Trigonal W3Mo3Al2C4 from first principles

W3Mo3Al2C4 was built from Ta3Mo3Al2C4 (P-3m1; itself made from Ta3AlC2 by substitution) by replacing Ta by W.

Our DFT code relaxed the cell in r2SCAN, with our DFT code's soft PAW datasets, plane waves to 500 eV, Gaussian smearing of 0.1 eV. A copy was also relaxed with the hybrid HSE06 (our DFT code) and PBEsol (our DFT code).

Computing times, on virtual CPUs of a shared AMD EPYC server
Method | k-points | One run
r2SCAN (our DFT code) | 13×13×2 | 53 s on 1 CPU
r2SCAN (GPAW) | 13×13×2 | not given
PBEsol (our DFT code) | 13×13×2 | 27 s on 1 CPU
r2SCAN+SOC (our DFT code) | 13×13×2 | 58 s on 2 CPUs
HSE06 (our DFT code) | 12×12×2 | 42 s on 6 CPUs
HISS (our DFT code) | 12×12×2 | 50 s on 6 CPUs
One run is the wall time to compute the 12-atom cell from scratch, at fixed geometry with those k-points, plus any analysis of its bands, orbitals and charges, which differs between methods.

The formation energy's elemental references include diamond-cubic C. HSE06 tends to make a metal's bands too wide and its moments too large, so a GGA is often nearer to measurement. The density of states is a broadened average over interpolated bands, and can be 20% or more from the value at the Fermi level itself.

Property | r2SCAN | HSE06 | PBEsol
Formation energy (eV/atom) | 0.024 | 0.061 | −0.014
Volume per atom (Å³) | 12.43 | 12.27 | 12.27
Bulk modulus (GPa) | n/a | n/a | 243
Density of states within 0.4 eV of E_F (states/eV per atom) | 0.66 | 0.57 | 0.67
Shear modulus (GPa) | n/a | n/a | 111
Debye temperature from elasticity (K) | n/a | n/a | 467

It has no band gap in r2SCAN, and the states at the Fermi level are mainly Mo d and W d. It has none in HSE06 or HISS either.

At 0 K, PBEsol finds an imaginary vibration in a supercell of 600 atoms, which may only come from too few k-points. In r2SCAN it is unstable against its elements.

{"space_group": "P-3m1 (No. 164)", "abc_angstrom": [3.049, 3.049, 18.537], "angles": [90, 90, 120], "sites": [["C", "2d", 0.6667, 0.3333, 0.4303], ["C", "2d", 0.6667, 0.3333, 0.0704], ["Al", "2c", 0, 0, 0.2494], ["Mo", "2d", 0.3333, 0.6667, 0.1308], ["Mo", "1a", 0, 0, 0], ["W", "2d", 0.3333, 0.6667, 0.3683], ["W", "1b", 0, 0, 0.5]]}